TiAl3Co2Cu4 (Amm2)

TiAl3Co2Cu4 was modelled from Ti2CoCu2 (I4/mmm) by replacing 75% of the Ti by Al in an ordered pattern.

How was it computed?
r2SCAN: meta-GGA DFT (VASP), gave the structure
PBEsol: plane-wave DFT (VASP), relaxed for itself
MACE-MPA-0: machine-learned potential, relaxed for itself

Computing times, on virtual CPUs of a shared Intel Xeon server
Method | k-points | One run
r2SCAN (VASP) | 7×7×7 | not given
PBEsol (VASP) | 7×7×7 | not given
TM (VASP) | 7×7×7 | not given
MACE-MPA-0 | n/a | under 1 s on 1 CPU
PBEsol+DMFT (w2dynamics) | 8×8×8 | 12 min on 16 CPUs
One run is the wall time to compute the 10-atom cell from scratch, at fixed geometry with those k-points, plus any analysis of its bands, orbitals and charges, which differs between methods. DMFT's k-points and times are for primitive cells, which can have fewer atoms, and one run covers its bands and all the iterations of its loop.

r2SCAN tends to overstate a metal's moments. Bulk TiAl3Co2Cu4 was computed with parallel spins. At its relaxed geometry under PBEsol, one antiparallel start ends about 20 meV per magnetic atom higher, and no other order was tried. That test may not hold for r2SCAN, which finds much larger moments.

Where are the atoms?
The crystal is orthorhombic, Amm2 (No. 38), with a = 4.181 Å, b = 4.185 Å, c = 13.985 Å. Its sites are Al 2a (0, 0, 0.3993), 2b (1/2, 0, 0.9025), 2b (1/2, 0, 0.0992); Ti 2a (0, 0, 0.5968); Co 2a (0, 0, 0.9995), 2b (1/2, 0, 0.4987); Cu 2a (0, 0, 0.2022), 2b (1/2, 0, 0.7030), 2b (1/2, 0, 0.2984), 2a (0, 0, 0.8003).

What does the calculation predict?
Property | r2SCAN | PBEsol | MACE-MPA-0
Formation energy (eV/atom) | −0.369 | −0.374 | −0.360
Spin moment per atom (μB) | 0.13 | 0.08 | n/a
Volume per atom (Å³) | 12.24 | 12.07 | 12.53
Bulk modulus (GPa) | n/a | n/a | 150

It has no band gap in r2SCAN. The force field EAM has no result, as it relaxes the crystal to another structure. Dynamical mean-field theory (PBEsol+DMFT in w2dynamics; U = 7.3 eV and J = 0.88 eV on Co d; U = 3.7 eV and J = 0.57 eV on Ti d) describes the paramagnet at 600 K. Such results depend on U and J. The paramagnet is a Fermi liquid. It has a mass enhancement of 1.5 and no large unscreened d moment.

What is known of its stability?
At 0 K, MACE-MPA-0 finds no imaginary vibration in a supercell of 40 atoms. Its r2SCAN energy of mixing from Ti2CoCu2 and Al2CoCu2 in the I4/mmm structure is −54 meV/atom.